Relaxed structures: CsIrTe2

A uniaxial stress strained CsIrTe2 along [0001]. Positive strain is tensile. Indices refer to the conventional cell of the ordered crystal (R-3m). The atoms and the rest of the lattice relaxed, so that the only stress is the imposed one.

CsIrTe2 (R-3m), relaxed in r2SCAN+D3(BJ)-ATM:
{"group": "R-3m", "cell": {"a": 4.144, "c": 24.642}, "sites": [["Cs", "3a", 0, 0, 0], ["Ir", "3b", 0, 0, 0.5], ["Te", "6c", 0, 0, 0.2179]]}

CsIrTe2 (R-3m), +0.75% uniaxial strain along [0001], relaxed in r2SCAN:
{"group": "R-3m", "cell": {"a": 4.154, "c": 25.008}, "sites": [["Cs", "3a", 0, 0, 0], ["Ir", "3b", 0, 0, 0.5], ["Te", "6c", 0, 0, 0.2173]]}

CsIrTe2 (R-3m), +0.75% uniaxial strain along [0001], relaxed in PBEsol:
{"group": "R-3m", "cell": {"a": 4.144, "c": 24.212}, "sites": [["Cs", "3a", 0, 0, 0], ["Ir", "3b", 0, 0, 0.5], ["Te", "6c", 0, 0, 0.2175]]}

CsIrTe2 (R-3m), +0.75% uniaxial strain along [0001], relaxed in r2SCAN+D3(BJ)-ATM:
{"group": "R-3m", "cell": {"a": 4.138, "c": 24.827}, "sites": [["Cs", "3a", 0, 0, 0], ["Ir", "3b", 0, 0, 0.5], ["Te", "6c", 0, 0, 0.2177]]}

CsIrTe2 (R-3m), +1.5% uniaxial strain along [0001], relaxed in r2SCAN:
{"group": "R-3m", "cell": {"a": 4.149, "c": 25.194}, "sites": [["Cs", "3a", 0, 0, 0], ["Ir", "3b", 0, 0, 0.5], ["Te", "6c", 0, 0, 0.2171]]}

CsIrTe2 (R-3m), +1.5% uniaxial strain along [0001], relaxed in PBEsol:
{"group": "R-3m", "cell": {"a": 4.138, "c": 24.392}, "sites": [["Cs", "3a", 0, 0, 0], ["Ir", "3b", 0, 0, 0.5], ["Te", "6c", 0, 0, 0.2173]]}

CsIrTe2 (R-3m), +1.5% uniaxial strain along [0001], relaxed in r2SCAN+D3(BJ)-ATM:
{"group": "R-3m", "cell": {"a": 4.132, "c": 25.012}, "sites": [["Cs", "3a", 0, 0, 0], ["Ir", "3b", 0, 0, 0.5], ["Te", "6c", 0, 0, 0.2176]]}

CsIrTe2 (R-3m), +2.25% uniaxial strain along [0001], relaxed in r2SCAN:
{"group": "R-3m", "cell": {"a": 4.143, "c": 25.38}, "sites": [["Cs", "3a", 0, 0, 0], ["Ir", "3b", 0, 0, 0.5], ["Te", "6c", 0, 0, 0.217]]}

CsIrTe2 (R-3m), +2.25% uniaxial strain along [0001], relaxed in PBEsol:
{"group": "R-3m", "cell": {"a": 4.133, "c": 24.572}, "sites": [["Cs", "3a", 0, 0, 0], ["Ir", "3b", 0, 0, 0.5], ["Te", "6c", 0, 0, 0.2172]]}

CsIrTe2 (R-3m), +2.25% uniaxial strain along [0001], relaxed in r2SCAN+D3(BJ)-ATM:
{"group": "R-3m", "cell": {"a": 4.127, "c": 25.197}, "sites": [["Cs", "3a", 0, 0, 0], ["Ir", "3b", 0, 0, 0.5], ["Te", "6c", 0, 0, 0.2174]]}

CsIrTe2 (R-3m), +2.25% uniaxial strain along [0001], other dimensions held, relaxed in r2SCAN:
{"group": "R-3m", "cell": {"a": 4.16, "c": 25.38}, "sites": [["Cs", "3a", 0, 0, 0], ["Ir", "3b", 0, 0, 0.5], ["Te", "6c", 0, 0, 0.2168]]}

CsIrTe2 (R-3m), +2.25% uniaxial strain along [0001], other dimensions held, relaxed in PBEsol:
{"group": "R-3m", "cell": {"a": 4.15, "c": 24.572}, "sites": [["Cs", "3a", 0, 0, 0], ["Ir", "3b", 0, 0, 0.5], ["Te", "6c", 0, 0, 0.2169]]}

CsIrTe2 (R-3m), +2.25% uniaxial strain along [0001], other dimensions held, relaxed in r2SCAN+D3(BJ)-ATM:
{"group": "R-3m", "cell": {"a": 4.144, "c": 25.197}, "sites": [["Cs", "3a", 0, 0, 0], ["Ir", "3b", 0, 0, 0.5], ["Te", "6c", 0, 0, 0.2172]]}
